Computed properties of YZrPSe (R3m)

The starting structure is a calculated one from the Alexandria database (agm005197929).

How was it computed?
r2SCAN: meta-GGA DFT (VASP), gave the structure
PBEsol: plane-wave DFT (Quantum ESPRESSO), relaxed for itself
PET-OMat-S: machine-learned potential, relaxed for itself

Computing times, on virtual CPUs of a shared Intel Xeon server
Method | k-points | One run
r2SCAN (VASP) | 10×10×10 | not given
r2SCAN (GPAW) | 10×10×10 | 7.4 min on 8 CPUs
PBEsol (Quantum ESPRESSO) | 10×10×10 | not given
mBEEF (VASP) | 10×10×10 | not given
PET-OMat-S | n/a | under 1 s on 1 CPU
One run is the wall time to compute the 4-atom cell from scratch, at fixed geometry with those k-points, plus any analysis of its bands, orbitals and charges, which differs between methods.

The formation energy's elemental references include orthorhombic P. The Fermi velocity is from interpolated bands, which at times puts it 10 to 20% too low. The density of states is a broadened average over interpolated bands, and can be 20% or more from the value at the Fermi level itself.

Where are the atoms?
data_YZrPSe
_symmetry_space_group_name_H-M 'R3m'
_symmetry_Int_Tables_number 160
_cell_length_a 3.829
_cell_length_b 3.829
_cell_length_c 20.299
_cell_angle_alpha 90
_cell_angle_beta 90
_cell_angle_gamma 120
loop_
_atom_site_label
_atom_site_fract_x
_atom_site_fract_y
_atom_site_fract_z
P1 0 0 0.4122
Se1 0 0 0.2339
Y1 0 0 0
Zr1 0 0 0.8118

What is known of its stability?
At 0 K, PET-OMat-S finds no imaginary vibration in a supercell of 16 atoms.

What does the calculation predict?
Property | r2SCAN | PBEsol | PET-OMat-S
Formation energy (eV/atom) | −1.743 | −1.624 | −1.550
Volume per atom (Å³) | 21.48 | 20.67 | 21.50
Bulk modulus (GPa) | n/a | n/a | 93
Density of states at E_F (states/eV per atom) | 0.28 | 0.29 | n/a
Mean Fermi velocity (10⁵ m/s) | 3.5 | 3.5 | n/a

It has no band gap in r2SCAN, and the states at the Fermi level are mainly Zr d and Y d.